Relaxed structures: TaS2

In TaS2, every S atom was replaced by Se or Te. Each began in the structure of TaS2, and the atoms and the lattice relaxed within its symmetry.

TaSe2 (P63/mmc), relaxed in PBE+D3(BJ) (VASP):
{"group": "P6_3/mmc", "cell": {"a": 3.426, "c": 12.351}, "sites": [["Se", "4f", "1/3", "2/3", 0.1139], ["Ta", "2b", 0, 0, 0.25]]}

TaTe2 (P63/mmc), relaxed in PBE+D3(BJ) (VASP):
{"group": "P6_3/mmc", "cell": {"a": 3.646, "c": 13.182}, "sites": [["Ta", "2b", 0, 0, 0.25], ["Te", "4f", "1/3", "2/3", 0.1114]]}

TaTe2 (P63/mmc), relaxed in optB88-vdW (CP2K):
{"group": "P6_3/mmc", "cell": {"a": 3.743, "c": 14.114}, "sites": [["Ta", "2b", 0, 0, 0.25], ["Te", "4f", "1/3", "2/3", 0.1202]]}

TaSe2 (P63/mmc), held on the lattice of TaS2, relaxed in PBE+D3(BJ) (VASP):
{"group": "P6_3/mmc", "cell": {"a": 3.3, "c": 11.738}, "sites": [["Se", "4f", "1/3", "2/3", 0.1051], ["Ta", "2b", 0, 0, 0.25]]}
